Crystal record: Mn3Co2PtCu2 (Fmm2)

This crystal was modelled from Fe3Co2PtNi2 (Fmmm; itself made from CoFe by substitution) by replacing Fe by Mn, then replacing Ni by Cu.

Method
The geometry is from PBEsol (420 eV cutoff) under symmetry constraints. Single-point runs followed with the hybrid HSE06. Values from r2SCAN follow a separate relaxation.

Computing times, on virtual CPUs of a shared AMD EPYC server
Method | k-points | One run
PBEsol | 7×7×5 | 3.1 min on 4 CPUs
r2SCAN | 7×7×5 | 3.6 min on 4 CPUs
HSE06 | 7×7×5 | 8 min on 16 CPUs
PBEsol+DMFT (w2dynamics) | 8×8×8 | not given
One run is the wall time to compute the 16-atom cell from scratch, at fixed geometry with those k-points, plus any analysis of its bands, orbitals and charges, which differs between methods. DMFT's k-points and times are for primitive cells, which can have fewer atoms, and one run covers its bands and all the iterations of its loop.

The formation energy's elemental references include antiferromagnetic fcc Mn. HSE06 tends to make a metal's bands too wide and its moments too large, so a GGA is often nearer to measurement. The density of states is a broadened average over interpolated bands, and can be 20% or more from the value at the Fermi level itself. Bulk Mn3Co2PtCu2 was computed with one antiparallel order, which can lower its symmetry. At its relaxed geometry under PBEsol, the parallel order ends about 100 meV per magnetic atom higher, and no other order was tried.

Structure
The crystal is orthorhombic (Fmm2). Its 16-atom cell in extended XYZ format, in Å:
16
Lattice="0.0029 -5.0556 0 5.0554 0.0493 0 0 0 7.4229" pbc="T T T"
Mn 1.276 -1.263 5.603
Mn 0 0 3.59
Mn 3.782 -3.744 5.603
Mn 3.805 -3.766 1.891
Mn 2.529 -2.503 7.301
Mn 1.253 -1.24 1.891
Co 3.861 -1.158 5.551
Co 1.198 -3.848 5.551
Co 1.334 -3.71 1.84
Co 3.724 -1.296 1.84
Cu 2.528 0.025 0.014
Cu 2.528 0.025 3.725
Cu 0.001 -2.528 3.725
Cu 0.001 -2.528 0.014
Pt 0 0 0.054
Pt 2.529 -2.503 3.766

Properties
Property | Method and value
Formation energy (eV/atom) | r2SCAN gives −0.056
Volume per atom (Å³) | r2SCAN gives 13.12
Density of states within 0.4 eV of E_F (states/eV per atom) | HSE06 gives 0.38, r2SCAN gives 0.60

The machine-learned potential SevenNet-l3i5 has no result, as it relaxes the crystal to another structure. Dynamical mean-field theory (PBEsol+DMFT in w2dynamics; U = 7.3 eV and J = 0.88 eV on Co d; U = 9.4 eV and J = 0.98 eV on Cu d; U = 6 eV and J = 0.76 eV on Mn d) describes the paramagnet at 600 K. Such results depend on U and J. The paramagnet is a bad metal, in which d electrons of Mn scatter too strongly to form quasiparticles, so it has no mass enhancement. It has unscreened d moments of up to 3.3 μB.

Stability
In PBEsol it is unstable against its elements.